Relaxed structures: Re

Films of Re were cut with (0001), (10-10), (11-20) or (10-11) faces. Each has the bulk's composition, and bare surfaces. The in-plane lattice was held at the bulk's, and all atoms relaxed.

Re (P63/mmc), relaxed in PW91 (VASP):
{"group": "P6_3/mmc", "cell": {"a": 2.782, "c": 4.492}, "sites": [["Re", "2c", "1/3", "2/3", 0.25]]}

The (0001) surface of Re (P63/mmc), 11.1 Å film, relaxed in PBEsol (GPAW):
5
Lattice="2.7497 0 0 -1.3749 2.3813 0 0 0 21.8846" pbc="T T F"
Re 0 1.588 6.569
Re 1.375 0.794 8.687
Re 0 1.588 10.942
Re 1.375 0.794 13.197
Re 0 1.588 15.316

The (10-10) surface of Re (P63/mmc), 11.9 Å film, relaxed in PBEsol (GPAW):
10
Lattice="4.4414 0 0 0 2.7497 0 0 0 23.3239" pbc="T T F"
Re 1.11 1.375 6.631
Re 3.331 0 7.293
Re 1.11 0 8.888
Re 3.331 1.375 9.655
Re 1.11 1.375 11.274
Re 3.331 0 12.049
Re 1.11 0 13.669
Re 3.331 1.375 14.436
Re 1.11 1.375 16.031
Re 3.331 0 16.693

The (11-20) surface of Re (P63/mmc), 11.0 Å film, relaxed in PBEsol (GPAW):
16
Lattice="4.4414 0 0 0 4.7627 0 0 0 22.6286" pbc="T T F"
Re 1.11 0.689 6.646
Re 3.331 4.073 6.646
Re 3.331 1.558 7.815
Re 1.11 3.204 7.815
Re 1.11 0.788 9.238
Re 3.331 3.975 9.238
Re 3.331 1.588 10.605
Re 1.11 3.175 10.605
Re 1.11 0.793 12.024
Re 3.331 3.969 12.024
Re 3.331 1.593 13.391
Re 1.11 3.169 13.391
Re 1.11 0.823 14.813
Re 3.331 3.94 14.813
Re 3.331 1.692 15.982
Re 1.11 3.071 15.982

The (10-11) surface of Re (P63/mmc), 10.5 Å film, relaxed in PBEsol (GPAW):
10
Lattice="5.2237 0.0003 0 -0.7239 2.6528 0 0 0 21.7482" pbc="T T F"
Re 4.23 2.579 6.575
Re 2.335 0.637 6.891
Re 0.501 1.562 8.626
Re 3.142 2.282 8.9
Re 1.952 0.533 10.705
Re 4.564 1.245 11.043
Re 2.65 2.148 12.848
Re 0.792 0.216 13.122
Re 4.181 1.141 14.857
Re 1.562 1.851 15.173

The (10-11) surface of Re (P63/mmc), 10.5 Å film, relaxed in PW91 (VASP):
10
Lattice="5.2842 -0.0002 0 -0.7325 2.6844 0 0 0 21.7482" pbc="T T F"
Re 4.263 2.605 6.53
Re 2.352 0.642 6.848
Re 0.508 1.581 8.603
Re 3.183 2.311 8.871
Re 1.972 0.538 10.707
Re 4.62 1.261 11.041
Re 2.676 2.172 12.877
Re 0.8 0.218 13.145
Re 4.239 1.157 14.9
Re 1.596 1.878 15.218
